B4P3As (R3m)

This crystal was derived from Ga4P3As (R3m; itself made from GaP by substitution) by replacing Ga by B.

How was it computed?
The geometry is from r2SCAN (our DFT code, 500 eV cutoff) under symmetry constraints. Single-point runs followed with G0W0@r2SCAN (VASP). Values from PBEsol (our DFT code) follow a separate relaxation.

Computing times, on virtual CPUs of a shared Intel Xeon server
Method | k-points | One run
r2SCAN (our DFT code) | 9×9×9 | 1.8 min on 1 CPU
PBEsol (our DFT code) | 9×9×9 | 56 s on 1 CPU
TASK (VASP) | 9×9×9 | not given
DD-RSH-CAM (VASP) | 5×5×5 | not given
HSE06 (our DFT code) | 5×5×5 | 3.2 min on 1 CPU
G0W0@r2SCAN (VASP) | 5×5×5 | not given
One run is the wall time to compute the 8-atom cell from scratch, at fixed geometry with those k-points, plus any analysis of its bands, orbitals and charges, which differs between methods. One run of DD-RSH-CAM (VASP) leaves out the run for its permittivity. Semilocal runs correct the energies, forces and stresses of HSE06 (our DFT code) for a coarse k-mesh, and a single run's time leaves them out.

The G0W0@r2SCAN gap is rough, as its basis and k-mesh aren't fully converged. The formation energy's elemental references include orthorhombic P.

Where are the atoms?
The crystal is trigonal (R3m). Its primitive cell in JSON:
{"lattice_angstrom": [[-3.2523, 0.0, 0.0], [1.6261, -2.8166, 0.0], [1.6261, 0.9389, 10.6229]], "species": ["P", "P", "P", "B", "B", "B", "B", "As"], "fractional": [[0.3727, 0.1863, 0.559], [0.8754, 0.4377, 0.313], [0.3779, 0.689, 0.0669], [0.0047, 0.0024, 0.0071], [0.495, 0.2475, 0.7425], [0.9987, 0.4994, 0.4981], [0.5014, 0.7507, 0.2521], [0.8742, 0.9371, 0.8113]]}

What does the calculation predict?
Property | r2SCAN | G0W0@r2SCAN | PBEsol
Band gap (eV) | 1.24 | 1.74 | 0.95
Formation energy (eV/atom) | −0.375 | n/a | −0.326
Volume per atom (Å³) | 12.16 | n/a | 12.03
Mean static permittivity | 9.0 | n/a | 9.6
Bulk modulus (GPa) | n/a | n/a | 162

In r2SCAN the gap is indirect; the valence edge is mainly B p and As p.

What is known of its stability?
At 0 K, r2SCAN finds no imaginary vibration at the zone centre.